Tetragonal NbNi2Ga from first principles

NbNi2Ga was built from NbNi2In (P4/mmm; itself made from TiNi2Sn by substitution) by replacing In by Ga.

How was it computed?
The geometry is from PBEsol (VASP, 450 eV cutoff) under symmetry constraints. Values from the machine-learned potential PET-OMat-S follow a separate relaxation.

Computing times, on virtual CPUs of a shared server
Method | k-points | One run
PBEsol (VASP) | 12×12×7 | 42 s on 1 CPU
rSCAN (VASP) | 12×12×7 | 4.3 min on 1 CPU
PET-OMat-S | n/a | under 1 s on 1 CPU
One run is the wall time to compute the 4-atom cell from scratch, at fixed geometry with those k-points, plus any analysis of its bands, orbitals and charges, which differs between methods.

The cell's proportions changed by 25% as it relaxed. The density of states is a broadened average over interpolated bands, and can be 20% or more from the value at the Fermi level itself. The properties listed below are for a state with no moment on Ni. The Fermi velocity is from interpolated bands, which at times puts it 10 to 20% too low.

Where are the atoms?
The crystal is tetragonal (P4/mmm). Its primitive cell in JSON:
{"lattice_angstrom": [[2.7742, 0.0, 0.0], [0.0, 2.7742, 0.0], [0.0, 0.0, 6.6422]], "species": ["Ni", "Ni", "Nb", "Ga"], "fractional": [[0.5, 0.5, 0.223], [0.5, 0.5, 0.777], [0.0, 0.0, 0.5], [0.0, 0.0, 0.0]]}

What does the calculation predict?
Property | PBEsol | PET-OMat-S
Formation energy (eV/atom) | −0.345 | −0.296
Volume per atom (Å³) | 12.78 | 13.31
Bulk modulus (GPa) | n/a | 173
Density of states at E_F (states/eV per atom) | 0.68 | n/a
Mean Fermi velocity (10⁵ m/s) | 4.5 | n/a

It has no band gap in PBEsol, and the states at the Fermi level are mainly Ni d and Nb d.

What is known of its stability?
At 0 K, PET-OMat-S finds no imaginary vibration in a supercell of 16 atoms.